Relaxed structures: Cd4SnS5

In Cd4SnS5, every S atom was replaced by O, Se or Te. Each began in the structure of Cd4SnS5, and the atoms and the lattice relaxed within its symmetry.

Cd4SnS5 (I4/mmm), relaxed in r2SCAN (VASP):
{"group": "I4/mmm", "cell": {"a": 3.923, "c": 27.508}, "sites": [["Cd", "4e", 0, 0, 0.2012], ["Cd", "4e", 0, 0, 0.3973], ["S", "2b", 0, 0, 0.5], ["S", "4e", 0, 0, 0.1031], ["S", "4e", 0, 0, 0.2993], ["Sn", "2a", 0, 0, 0]]}

Cd4SnS5 (I4/mmm), relaxed in PBEsol (VASP):
{"group": "I4/mmm", "cell": {"a": 3.876, "c": 27.271}, "sites": [["Cd", "4e", 0, 0, 0.2012], ["Cd", "4e", 0, 0, 0.3973], ["S", "2b", 0, 0, 0.5], ["S", "4e", 0, 0, 0.1024], ["S", "4e", 0, 0, 0.2993], ["Sn", "2a", 0, 0, 0]]}

Cd4SnO5 (I4/mmm), unstable to distortion according to a learned potential, relaxed in PBEsol (VASP):
{"group": "I4/mmm", "cell": {"a": 3.379, "c": 23.868}, "sites": [["Cd", "4e", 0, 0, 0.2014], ["Cd", "4e", 0, 0, 0.3956], ["O", "2b", 0, 0, 0.5], ["O", "4e", 0, 0, 0.1016], ["O", "4e", 0, 0, 0.2995], ["Sn", "2a", 0, 0, 0]]}

Cd4SnSe5 (I4/mmm), relaxed in r2SCAN (VASP):
{"group": "I4/mmm", "cell": {"a": 4.077, "c": 28.7}, "sites": [["Cd", "4e", 0, 0, 0.2011], ["Cd", "4e", 0, 0, 0.3975], ["Se", "2b", 0, 0, 0.5], ["Se", "4e", 0, 0, 0.1023], ["Se", "4e", 0, 0, 0.2994], ["Sn", "2a", 0, 0, 0]]}

Cd4SnTe5 (I4/mmm), relaxed in r2SCAN (VASP):
{"group": "I4/mmm", "cell": {"a": 4.336, "c": 30.747}, "sites": [["Cd", "4e", 0, 0, 0.2012], ["Cd", "4e", 0, 0, 0.3975], ["Sn", "2a", 0, 0, 0], ["Te", "2b", 0, 0, 0.5], ["Te", "4e", 0, 0, 0.101], ["Te", "4e", 0, 0, 0.2999]]}

Cd4SnTe5 (I4/mmm), relaxed in PBEsol (VASP):
{"group": "I4/mmm", "cell": {"a": 4.285, "c": 30.278}, "sites": [["Cd", "4e", 0, 0, 0.2014], ["Cd", "4e", 0, 0, 0.3979], ["Sn", "2a", 0, 0, 0], ["Te", "2b", 0, 0, 0.5], ["Te", "4e", 0, 0, 0.1011], ["Te", "4e", 0, 0, 0.3001]]}

Cd4SnSe5 (I4/mmm), held on the lattice of Cd4SnS5, relaxed in r2SCAN (VASP):
{"group": "I4/mmm", "cell": {"a": 3.923, "c": 27.507}, "sites": [["Cd", "4e", 0, 0, 0.2011], ["Cd", "4e", 0, 0, 0.3984], ["Se", "2b", 0, 0, 0.5], ["Se", "4e", 0, 0, 0.1018], ["Se", "4e", 0, 0, 0.2998], ["Sn", "2a", 0, 0, 0]]}

Cd4SnSe5 (I4/mmm), held on the lattice of Cd4SnS5, relaxed in PBEsol (VASP):
{"group": "I4/mmm", "cell": {"a": 3.876, "c": 27.27}, "sites": [["Cd", "4e", 0, 0, 0.2012], ["Cd", "4e", 0, 0, 0.3984], ["Se", "2b", 0, 0, 0.5], ["Se", "4e", 0, 0, 0.1015], ["Se", "4e", 0, 0, 0.3], ["Sn", "2a", 0, 0, 0]]}
